Relaxed structures: Sb2Te3

Shear strain was applied to Sb2Te3 between [11-20] and [1-100]. The strain is the decrease of the right angle between them, in hundredths of a radian. Only the atoms relaxed in the strained cells.

Sb2Te3 (R-3m), relaxed in optPBE-vdW (VASP):
{"group": "R-3m", "cell": {"a": 4.367, "c": 31.234}, "sites": [["Sb", "6c", 0, 0, 0.3976], ["Te", "3a", 0, 0, 0], ["Te", "6c", 0, 0, 0.214]]}

Sb2Te3 (R-3m), +1.2% shear strain between [11-20] and [1-100], relaxed in HSE06+D3 (VASP):
{"group": "P-1", "cell": {"a": 4.239, "b": 4.261, "c": 10.501, "alpha": 78.38, "beta": 78.4, "gamma": 60.52}, "sites": [["Sb", "2i", 0.3974, 0.4001, 0.8077], ["Te", "1a", 0, 0, 0], ["Te", "2i", 0.2143, 0.2103, 0.3572]]}

Sb2Te3 (R-3m), +1.2% shear strain between [11-20] and [1-100], relaxed in rev-vdW-DF2 (VASP):
{"group": "P-1", "cell": {"a": 4.297, "b": 4.319, "c": 10.407, "alpha": 78.11, "beta": 78.13, "gamma": 60.52}, "sites": [["Sb", "2i", 0.3986, 0.4005, 0.804], ["Te", "1a", 0, 0, 0], ["Te", "2i", 0.2112, 0.2082, 0.3662]]}

Sb2Te3 (R-3m), +1.2% shear strain between [11-20] and [1-100], relaxed in r2SCAN+D3(BJ) (VASP):
{"group": "P-1", "cell": {"a": 4.258, "b": 4.28, "c": 10.596, "alpha": 78.43, "beta": 78.45, "gamma": 60.52}, "sites": [["Sb", "2i", 0.3971, 0.3996, 0.8087], ["Te", "1a", 0, 0, 0], ["Te", "2i", 0.2146, 0.2108, 0.3562]]}

Sb2Te3 (R-3m), +1.2% shear strain between [11-20] and [1-100], relaxed in optPBE-vdW (VASP):
{"group": "P-1", "cell": {"a": 4.344, "b": 4.367, "c": 10.709, "alpha": 78.32, "beta": 78.34, "gamma": 60.52}, "sites": [["Sb", "2i", 0.3976, 0.3999, 0.8071], ["Te", "1a", 0, 0, 0], ["Te", "2i", 0.214, 0.2103, 0.3581]]}

Sb2Te3 (R-3m), +2.4% shear strain between [11-20] and [1-100], relaxed in HSE06+D3 (VASP):
{"group": "P-1", "cell": {"a": 4.217, "b": 4.261, "c": 10.498, "alpha": 78.45, "beta": 78.5, "gamma": 61.03}, "sites": [["Sb", "2i", 0.3973, 0.4028, 0.8077], ["Te", "1a", 0, 0, 0], ["Te", "2i", 0.2143, 0.2063, 0.3572]]}

Sb2Te3 (R-3m), +2.4% shear strain between [11-20] and [1-100], relaxed in rev-vdW-DF2 (VASP):
{"group": "P-1", "cell": {"a": 4.274, "b": 4.32, "c": 10.404, "alpha": 78.19, "beta": 78.23, "gamma": 61.03}, "sites": [["Sb", "2i", 0.3985, 0.4023, 0.804], ["Te", "1a", 0, 0, 0], ["Te", "2i", 0.2112, 0.2052, 0.3662]]}

Sb2Te3 (R-3m), +2.4% shear strain between [11-20] and [1-100], relaxed in r2SCAN+D3(BJ) (VASP):
{"group": "P-1", "cell": {"a": 4.236, "b": 4.28, "c": 10.593, "alpha": 78.51, "beta": 78.55, "gamma": 61.03}, "sites": [["Sb", "2i", 0.397, 0.4022, 0.8087], ["Te", "1a", 0, 0, 0], ["Te", "2i", 0.2145, 0.207, 0.3561]]}

Sb2Te3 (R-3m), +2.4% shear strain between [11-20] and [1-100], relaxed in optPBE-vdW (VASP):
{"group": "P-1", "cell": {"a": 4.322, "b": 4.367, "c": 10.706, "alpha": 78.4, "beta": 78.44, "gamma": 61.03}, "sites": [["Sb", "2i", 0.3975, 0.4022, 0.8071], ["Te", "1a", 0, 0, 0], ["Te", "2i", 0.214, 0.2066, 0.3581]]}

Sb2Te3 (R-3m), +3.6% shear strain between [11-20] and [1-100], relaxed in HSE06+D3 (VASP):
{"group": "P-1", "cell": {"a": 4.195, "b": 4.262, "c": 10.495, "alpha": 78.53, "beta": 78.6, "gamma": 61.56}, "sites": [["Sb", "2i", 0.3971, 0.4055, 0.8078], ["Te", "1a", 0, 0, 0], ["Te", "2i", 0.2142, 0.2024, 0.3571]]}

Sb2Te3 (R-3m), +3.6% shear strain between [11-20] and [1-100], relaxed in rev-vdW-DF2 (VASP):
{"group": "P-1", "cell": {"a": 4.252, "b": 4.32, "c": 10.401, "alpha": 78.27, "beta": 78.33, "gamma": 61.56}, "sites": [["Sb", "2i", 0.3983, 0.4041, 0.804], ["Te", "1a", 0, 0, 0], ["Te", "2i", 0.2112, 0.2022, 0.366]]}

Sb2Te3 (R-3m), +3.6% shear strain between [11-20] and [1-100], relaxed in r2SCAN+D3(BJ) (VASP):
{"group": "P-1", "cell": {"a": 4.213, "b": 4.281, "c": 10.59, "alpha": 78.59, "beta": 78.65, "gamma": 61.56}, "sites": [["Sb", "2i", 0.3969, 0.4046, 0.8087], ["Te", "1a", 0, 0, 0], ["Te", "2i", 0.2144, 0.2032, 0.3561]]}

Sb2Te3 (R-3m), +3.6% shear strain between [11-20] and [1-100], relaxed in optPBE-vdW (VASP):
{"group": "P-1", "cell": {"a": 4.299, "b": 4.368, "c": 10.703, "alpha": 78.48, "beta": 78.54, "gamma": 61.56}, "sites": [["Sb", "2i", 0.3973, 0.4045, 0.8071], ["Te", "1a", 0, 0, 0], ["Te", "2i", 0.214, 0.203, 0.358]]}
